Crystal record: HfZr2TaSe8 (C2/m)

The starting structure is that of HfSe2 (P-3m1), with 1/2 of the Hf replaced by Zr and 1/4 of the Hf replaced by Ta in one ordered arrangement.

Method
r2SCAN+D3(BJ): meta-GGA DFT (VASP), gave the structure
PBE+D3(BJ): plane-wave DFT (VASP), relaxed for itself

Computing times, on virtual CPUs of a shared server
Method | k-points | One run
r2SCAN+D3(BJ) (VASP) | 9×5×9 | not given
r2SCAN+D3(BJ) (GPAW) | 9×5×9 | 91 min on 8 CPUs
PBE+D3(BJ) (VASP) | 9×5×9 | not given
TPSS (VASP) | 9×5×9 | not given
One run is the wall time to compute the 12-atom cell from scratch, at fixed geometry with those k-points, plus any analysis of its bands, orbitals and charges, which differs between methods.

The density of states is a broadened average over interpolated bands, and can be 20% or more from the value at the Fermi level itself. The orbitals' densities at the program's own Fermi level add up to more than the r2SCAN+D3(BJ) density of states. Two such values in three are over 10% too low, and some by half. The k-mesh alone can make changes of about 3% in the density of states, so its trend here is hardly resolved.

Properties
Formation energy (eV/atom): r2SCAN+D3(BJ) gives −1.379, PBE+D3(BJ) gives −1.181
Volume per atom (Å³): r2SCAN+D3(BJ) gives 24.37, PBE+D3(BJ) gives 23.27
Density of states within 0.4 eV of E_F (states/eV per atom): r2SCAN+D3(BJ) gives 0.25, PBE+D3(BJ) gives 0.28

It has no band gap in r2SCAN+D3(BJ).

Structure
The crystal is monoclinic, C2/m (No. 12), with a = 25.566 Å, b = 3.689 Å, c = 6.405 Å, β = 104.5°. Its sites are Se 4i (0.6851, 0, 0.019), 4i (0.0633, 0, 0.737), 4i (0.1848, 0, 0.518), 4i (0.5630, 0, 0.223); Zr 4i (0.2502, 0, 0.250); Hf 2d (0, 1/2, 1/2); Ta 2a (0, 0, 0).